Relaxed structures: GdAl3C3

One point defect at a time was put into GdAl3C3: Al vacancy (3-fold site); C-on-Al antisite (3-fold site). The perfect cell has 42 atoms. Its lattice was held, and the atoms relaxed.

A neutral Al vacancy (3-fold site) in GdAl3C3 (P63/mmc), 42-atom cell, spin-polarized, relaxed in PBEsol:
{"group": "P-62m", "cell": {"a": 5.932, "c": 17.277}, "sites": [["Al", "2c", "1/3", "2/3", 0], ["Al", "2e", 0, 0, 0.3834], ["Al", "3g", 0, 0.3332, 0.5], ["Al", "4h", "1/3", "2/3", 0.3837], ["Al", "6i", 0, 0.3231, 0.1134], ["C", "1b", 0, 0, 0.5], ["C", "2d", "1/3", "2/3", 0.5], ["C", "2e", 0, 0, 0.1622], ["C", "3f", 0, 0.3483, 0], ["C", "4h", "1/3", "2/3", 0.1572], ["C", "6i", 0, 0.3334, 0.3438], ["Gd", "6i", 0, 0.6644, 0.2483]]}

A neutral C-on-Al antisite (3-fold site) in GdAl3C3 (P63/mmc), 42-atom cell, spin-polarized, relaxed in PBEsol:
{"group": "P-62m", "cell": {"a": 5.932, "c": 17.277}, "sites": [["Al", "2c", "1/3", "2/3", 0], ["Al", "2e", 0, 0, 0.3836], ["Al", "3g", 0, 0.3333, 0.5], ["Al", "4h", "1/3", "2/3", 0.3838], ["Al", "6i", 0, 0.319, 0.1163], ["C", "1a", 0, 0, 0], ["C", "1b", 0, 0, 0.5], ["C", "2d", "1/3", "2/3", 0.5], ["C", "2e", 0, 0, 0.1663], ["C", "3f", 0, 0.2575, 0], ["C", "4h", "1/3", "2/3", 0.1444], ["C", "6i", 0, 0.3331, 0.3435], ["Gd", "6i", 0, 0.6662, 0.2507]]}
